Relaxed structures: GaAl4B3N8

In GaAl4B3N8, every Ga atom was replaced by Sc or As. Each began in the structure of GaAl4B3N8, and the atoms and the lattice relaxed within its symmetry.

GaAl4B3N8 (P3m1), unstable to distortion according to a learned potential, relaxed in rev-vdW-DF2 (VASP):
{"group": "P3m1", "cell": {"a": 2.958, "c": 27.903}, "sites": [["Al", "1a", 0, 0, 0.305], ["Al", "1a", 0, 0, 0.4352], ["Al", "1a", 0, 0, 0.5653], ["Al", "1a", 0, 0, 0.6955], ["B", "1a", 0, 0, 0.1817], ["B", "1a", 0, 0, 0.8188], ["B", "1a", 0, 0, 0.9364], ["Ga", "1a", 0, 0, 0.0557], ["N", "1b", "1/3", "2/3", 0.1819], ["N", "1b", "1/3", "2/3", 0.4363], ["N", "1b", "1/3", "2/3", 0.6967], ["N", "1b", "1/3", "2/3", 0.9365], ["N", "1c", "2/3", "1/3", 0.0635], ["N", "1c", "2/3", "1/3", 0.3061], ["N", "1c", "2/3", "1/3", 0.5663], ["N", "1c", "2/3", "1/3", 0.8191]]}

ScAl4B3N8 (P3m1), unstable to distortion according to a learned potential, relaxed in rev-vdW-DF2 (VASP):
{"group": "P3m1", "cell": {"a": 2.744, "c": 19.979}, "sites": [["Al", "1a", 0, 0, 0.278], ["Al", "1a", 0, 0, 0.3999], ["Al", "1a", 0, 0, 0.5222], ["Al", "1a", 0, 0, 0.6473], ["B", "1a", 0, 0, 0.1663], ["B", "1a", 0, 0, 0.8273], ["B", "1a", 0, 0, 0.9274], ["N", "1b", "1/3", "2/3", 0.215], ["N", "1b", "1/3", "2/3", 0.4585], ["N", "1b", "1/3", "2/3", 0.7019], ["N", "1b", "1/3", "2/3", 0.9514], ["N", "1c", "2/3", "1/3", 0.1182], ["N", "1c", "2/3", "1/3", 0.3368], ["N", "1c", "2/3", "1/3", 0.58], ["N", "1c", "2/3", "1/3", 0.8225], ["Sc", "1a", 0, 0, 0.0473]]}

AsAl4B3N8 (P3m1), unstable to distortion according to a learned potential, relaxed in rev-vdW-DF2 (VASP):
{"group": "P3m1", "cell": {"a": 2.92, "c": 28.521}, "sites": [["Al", "1a", 0, 0, 0.3089], ["Al", "1a", 0, 0, 0.4368], ["Al", "1a", 0, 0, 0.564], ["Al", "1a", 0, 0, 0.6907], ["As", "1a", 0, 0, 0.0489], ["B", "1a", 0, 0, 0.189], ["B", "1a", 0, 0, 0.8123], ["B", "1a", 0, 0, 0.9273], ["N", "1b", "1/3", "2/3", 0.1893], ["N", "1b", "1/3", "2/3", 0.4391], ["N", "1b", "1/3", "2/3", 0.693], ["N", "1b", "1/3", "2/3", 0.9276], ["N", "1c", "2/3", "1/3", 0.0831], ["N", "1c", "2/3", "1/3", 0.311], ["N", "1c", "2/3", "1/3", 0.5662], ["N", "1c", "2/3", "1/3", 0.8126]]}
